Crystal record: CuCd2ZnO4 (Amm2)

This crystal was built from MgCd2ZnO4 (Amm2; itself made from ZnO by substitution) by replacing Mg by Cu.

How was it computed?
Structure relaxed by PBEsol in the program VASP. Also run on that structure: r2SCAN+D4 (VASP).

Computing times, on virtual CPUs of a shared server
Method | k-points | One run
PBEsol (VASP) | 11×7×7 | 4.4 min on 4 CPUs
r2SCAN+D4 (VASP) | 11×7×7 | 6.7 min on 12 CPUs
One run is the wall time to compute the 8-atom cell from scratch, at fixed geometry with those k-points, plus any analysis of its bands, orbitals and charges, which differs between methods.

The cell's proportions changed by 34% as it relaxed. The density of states is a broadened average over interpolated bands, and can be 20% or more from the value at the Fermi level itself. The orbitals' densities at the program's own Fermi level add up to more than the PBEsol density of states. Two such values in three are over 10% too low, and some by half. The spins were started parallel, and another order may lie lower.

Where are the atoms?
The crystal is orthorhombic (Amm2). Its primitive cell in POSCAR format:
CuCd2ZnO4
1.0
3.6484 0 0
0 -3.6301 -3.9657
0 3.6301 -3.9657
O Cu Zn Cd
4 1 1 2
Direct
0.5 0.852 0.3383
0 0.4277 0.4277
0 0.8844 0.8844
0.5 0.3383 0.852
0.5 0.5152 0.5152
0.5 0.9825 0.9825
0 0.0127 0.4871
0 0.4871 0.0127

What does the calculation predict?
Property | Method and value
Band gap (eV) | PBEsol gives 0.00, r2SCAN+D4 gives 0.15
Formation energy (eV/atom) | PBEsol gives −0.950
Spin moment per atom (μB) | PBEsol gives 0.12, r2SCAN+D4 gives 0.13
Volume per atom (Å³) | PBEsol gives 13.13
Density of states at E_F (states/eV per atom) | PBEsol gives 0.11

It has no band gap in PBEsol, and the states at the Fermi level are mainly Cu d and O p. Local-orbital PBEsol in the program SIESTA has no result, as it relaxes the crystal to another structure. The machine-learned potential MACE-MPA-0 has no result, as it relaxes the crystal to another structure.